Monoclinic Hf2ZrWC4 from first principles

This crystal was modelled from Hf2ZrMoC4 (C2/m; itself made from TiVC2 by substitution) by replacing Mo by W.

We optimised the atoms and lattice with plane-wave PBE in VASP, keeping the symmetry. For comparison we relaxed it with the machine-learned potential PET-OMat-S.

Computing times, on virtual CPUs of a shared server
Method | k-points | One run
PBE (VASP) | 11×11×6 | 2.7 min on 4 CPUs
r2SCAN (VASP) | 11×11×6 | 3.8 min on 8 CPUs
PET-OMat-S | n/a | under 1 s on 1 CPU
One run is the wall time to compute the 8-atom cell from scratch, at fixed geometry with those k-points, plus any analysis of its bands, orbitals and charges, which differs between methods.

The density of states is a broadened average over interpolated bands, and can be 20% or more from the value at the Fermi level itself. The formation energy's elemental references include diamond-cubic C.

Property | Method and value
Formation energy (eV/atom) | PBE gives −0.739, PET-OMat-S gives −0.737
Volume per atom (Å³) | PBE gives 12.00, PET-OMat-S gives 11.99
Bulk modulus (GPa) | PET-OMat-S gives 254
Density of states at E_F (states/eV per atom) | PBE gives 0.30

It has no band gap in PBE, and the states at the Fermi level are mainly W d and C p.

At 0 K, PET-OMat-S finds no imaginary vibration in a supercell of 64 atoms.

The crystal is monoclinic (C2/m). Its primitive cell in POSCAR format:
Hf2ZrWC4
1.0
5.3774 -1.6182 -0.0048
5.3774 1.6182 -0.0048
-0.9794 0 5.516
C Zr W Hf
4 1 1 2
Direct
0.3762 0.3762 0.1362
0.1205 0.1205 0.3834
0.8795 0.8795 0.6166
0.6238 0.6238 0.8638
0 0 0
0.5 0.5 0.5
0.747 0.747 0.2508
0.253 0.253 0.7492